Relaxed structures: YScIn2N4

A uniaxial stress strained YScIn2N4 along [100]. Positive strain is tensile. Indices refer to the conventional cell of the ordered crystal (P2/m). The atoms and the rest of the lattice relaxed, so that the only stress is the imposed one.

YScIn2N4 (P2/m), -0.5% uniaxial strain along [100], relaxed in PBEsol (GPAW):
{"group": "P2/m", "cell": {"a": 5.562, "b": 3.333, "c": 5.759, "beta": 109.86}, "sites": [["In", "1b", 0, 0.5, 0], ["In", "1c", 0, 0, 0.5], ["N", "2m", 0.2539, 0, 0.243], ["N", "2n", 0.2574, 0.5, 0.7609], ["Sc", "1d", 0.5, 0, 0], ["Y", "1h", 0.5, 0.5, 0.5]]}

YScIn2N4 (P2/m), +0.5% uniaxial strain along [100], relaxed in PBEsol (GPAW):
{"group": "P2/m", "cell": {"a": 5.618, "b": 3.323, "c": 5.762, "beta": 110.3}, "sites": [["In", "1b", 0, 0.5, 0], ["In", "1c", 0, 0, 0.5], ["N", "2m", 0.2538, 0, 0.2418], ["N", "2n", 0.2575, 0.5, 0.7599], ["Sc", "1d", 0.5, 0, 0], ["Y", "1h", 0.5, 0.5, 0.5]]}

YScIn2N4 (P2/m), +1% uniaxial strain along [100], relaxed in PBEsol (GPAW):
{"group": "P2/m", "cell": {"a": 5.646, "b": 3.318, "c": 5.764, "beta": 110.53}, "sites": [["In", "1b", 0, 0.5, 0], ["In", "1c", 0, 0, 0.5], ["N", "2m", 0.2538, 0, 0.2412], ["N", "2n", 0.2576, 0.5, 0.7593], ["Sc", "1d", 0.5, 0, 0], ["Y", "1h", 0.5, 0.5, 0.5]]}

YScIn2N4 (P2/m), +1% uniaxial strain along [100], other dimensions held, relaxed in PBEsol (GPAW):
{"group": "P2/m", "cell": {"a": 5.646, "b": 3.328, "c": 5.767, "beta": 110.26}, "sites": [["In", "1b", 0, 0.5, 0], ["In", "1c", 0, 0, 0.5], ["N", "2m", 0.2538, 0, 0.2418], ["N", "2n", 0.2576, 0.5, 0.7599], ["Sc", "1d", 0.5, 0, 0], ["Y", "1h", 0.5, 0.5, 0.5]]}
